Relaxed structures: NaGaSi2O6

A uniaxial stress strained NaGaSi2O6 along [010]. Positive strain is tensile. The atoms and the rest of the lattice relaxed, so that the only stress is the imposed one.

NaGaSi2O6 (C2/c), +0.75% uniaxial strain along [010], relaxed in PBE (VASP):
{"group": "C2/c", "cell": {"a": 9.71, "b": 8.897, "c": 5.339, "beta": 108.06}, "sites": [["Ga", "4e", 0, 0.1008, 0.75], ["Na", "4e", 0, 0.298, 0.25], ["O", "8f", 0.1122, 0.0779, 0.1326], ["O", "8f", 0.1408, 0.2437, 0.699], ["O", "8f", 0.1481, 0.4922, 0.9913], ["Si", "8f", 0.2089, 0.4095, 0.7689]]}

NaGaSi2O6 (C2/c), +1.5% uniaxial strain along [010], relaxed in PBE (VASP):
{"group": "C2/c", "cell": {"a": 9.696, "b": 8.963, "c": 5.331, "beta": 108.12}, "sites": [["Ga", "4e", 0, 0.1015, 0.75], ["Na", "4e", 0, 0.2973, 0.25], ["O", "8f", 0.1123, 0.0774, 0.132], ["O", "8f", 0.1407, 0.2448, 0.6996], ["O", "8f", 0.1478, 0.4925, 0.9913], ["Si", "8f", 0.2084, 0.4097, 0.7692]]}

NaGaSi2O6 (C2/c), +2.25% uniaxial strain along [010], relaxed in PBE (VASP):
{"group": "C2/c", "cell": {"a": 9.683, "b": 9.029, "c": 5.323, "beta": 108.19}, "sites": [["Ga", "4e", 0, 0.1024, 0.75], ["Na", "4e", 0, 0.2967, 0.25], ["O", "8f", 0.1124, 0.077, 0.1313], ["O", "8f", 0.1405, 0.2458, 0.7001], ["O", "8f", 0.1475, 0.4927, 0.9915], ["Si", "8f", 0.208, 0.4099, 0.7696]]}

NaGaSi2O6 (C2/c), +2.25% uniaxial strain along [010], other dimensions held, relaxed in PBE (VASP):
{"group": "C2/c", "cell": {"a": 9.727, "b": 9.029, "c": 5.347, "beta": 108.0}, "sites": [["Ga", "4e", 0, 0.1028, 0.75], ["Na", "4e", 0, 0.2972, 0.25], ["O", "8f", 0.1123, 0.077, 0.1304], ["O", "8f", 0.1403, 0.2464, 0.7011], ["O", "8f", 0.1489, 0.493, 0.9931], ["Si", "8f", 0.2087, 0.4101, 0.7708]]}
